Relaxed structures: CoMnO3

One point defect at a time was put into CoMnO3: Mn vacancy; Mn interstitial; Li interstitial. The perfect cell has 40 atoms. Its lattice was held, and the atoms relaxed.

CoMnO3 (R-3), spin-polarized, relaxed in r2SCAN:
{"group": "R-3", "cell": {"a": 4.903, "c": 13.641}, "sites": [["Co", "6c", 0, 0, 0.1414], ["Mn", "6c", 0, 0, 0.3434], ["O", "18f", 0.0169, 0.3688, 0.922]]}

A neutral Mn vacancy in CoMnO3 (R-3), 40-atom cell, spin-polarized, relaxed in r2SCAN:
{"group": "R3", "cell": {"a": 9.806, "c": 13.641}, "sites": [["Co", "3a", 0, 0, 0.1369], ["Co", "3a", 0, 0, 0.8385], ["Co", "9b", 0.1617, 0.3379, 0.1926], ["Co", "9b", 0.1652, 0.3349, 0.4765], ["Mn", "3a", 0, 0, 0.3422], ["Mn", "9b", 0.0035, 0.5016, 0.6547], ["Mn", "9b", 0.0099, 0.5083, 0.3436], ["O", "9b", 0.0071, 0.3248, 0.0749], ["O", "9b", 0.0093, 0.836, 0.7544], ["O", "9b", 0.0111, 0.6742, 0.5909], ["O", "9b", 0.0112, 0.8235, 0.0783], ["O", "9b", 0.0305, 0.1956, 0.5812], ["O", "9b", 0.1595, 0.0099, 0.2535], ["O", "9b", 0.1634, 0.4899, 0.5885], ["O", "9b", 0.174, 0.1559, 0.4109]]}

A neutral Mn vacancy in CoMnO3 (R-3), 40-atom cell, spin-polarized, relaxed in PBEsol (doubtful):
{"group": "R3", "cell": {"a": 9.62, "c": 13.659}, "sites": [["Co", "3a", 0, 0, 0.1436], ["Co", "3a", 0, 0, 0.8358], ["Co", "9b", 0.0036, 0.4976, 0.8466], ["Co", "9b", 0.1659, 0.8319, 0.4905], ["Mn", "3a", 0, 0, 0.348], ["Mn", "9b", 0.0018, 0.5014, 0.6515], ["Mn", "9b", 0.0204, 0.5099, 0.3471], ["O", "9b", 0.0014, 0.3438, 0.7479], ["O", "9b", 0.0066, 0.6575, 0.2509], ["O", "9b", 0.0117, 0.8251, 0.0798], ["O", "9b", 0.0145, 0.1914, 0.5759], ["O", "9b", 0.1567, 0.0029, 0.2533], ["O", "9b", 0.1598, 0.1581, 0.7555], ["O", "9b", 0.168, 0.6809, 0.0832], ["O", "9b", 0.1688, 0.4902, 0.5813]]}

A neutral Mn interstitial in CoMnO3 (R-3), 40-atom cell, spin-polarized, relaxed in r2SCAN:
{"group": "R-3", "cell": {"a": 9.806, "c": 13.641}, "sites": [["Co", "6c", 0, 0, 0.1329], ["Co", "18f", 0.0067, 0.5047, 0.857], ["Mn", "3b", 0, 0, 0.5], ["Mn", "6c", 0, 0, 0.3255], ["Mn", "18f", 0.0003, 0.4991, 0.3456], ["O", "18f", 0.0054, 0.3497, 0.7448], ["O", "18f", 0.0107, 0.1673, 0.5905], ["O", "18f", 0.0115, 0.8247, 0.0772], ["O", "18f", 0.0148, 0.8532, 0.7526]]}

A neutral Mn interstitial in CoMnO3 (R-3), 40-atom cell, spin-polarized, relaxed in PBEsol:
{"group": "R-3", "cell": {"a": 9.62, "c": 13.659}, "sites": [["Co", "6c", 0, 0, 0.138], ["Co", "18f", 0.0108, 0.5073, 0.853], ["Mn", "3b", 0, 0, 0.5], ["Mn", "6c", 0, 0, 0.3279], ["Mn", "18f", 0.0006, 0.4993, 0.6544], ["O", "18f", 0.0058, 0.3479, 0.7454], ["O", "18f", 0.0064, 0.165, 0.5856], ["O", "18f", 0.0096, 0.8269, 0.0779], ["O", "18f", 0.0117, 0.8498, 0.7511]]}

A neutral Li interstitial in CoMnO3 (R-3), 40-atom cell, spin-polarized, relaxed in r2SCAN:
{"group": "R-3", "cell": {"a": 9.806, "c": 13.641}, "sites": [["Co", "6c", 0, 0, 0.135], ["Co", "18f", 0.001, 0.5011, 0.858], ["Li", "3b", 0, 0, 0.5], ["Mn", "6c", 0, 0, 0.3313], ["Mn", "18f", 0.0007, 0.5006, 0.3442], ["O", "18f", 0.0073, 0.3502, 0.7446], ["O", "18f", 0.0095, 0.8234, 0.0774], ["O", "18f", 0.0112, 0.8512, 0.7498], ["O", "18f", 0.015, 0.1689, 0.59]]}

A neutral Li interstitial in CoMnO3 (R-3), 40-atom cell, spin-polarized, relaxed in PBEsol:
{"group": "R-3", "cell": {"a": 9.62, "c": 13.659}, "sites": [["Co", "6c", 0, 0, 0.1394], ["Co", "18f", 0.0005, 0.5005, 0.8542], ["Li", "3b", 0, 0, 0.5], ["Mn", "6c", 0, 0, 0.3328], ["Mn", "18f", 0.0004, 0.5006, 0.3459], ["O", "18f", 0.0055, 0.3478, 0.7452], ["O", "18f", 0.0085, 0.8479, 0.7503], ["O", "18f", 0.0094, 0.8261, 0.078], ["O", "18f", 0.0128, 0.1697, 0.5896]]}
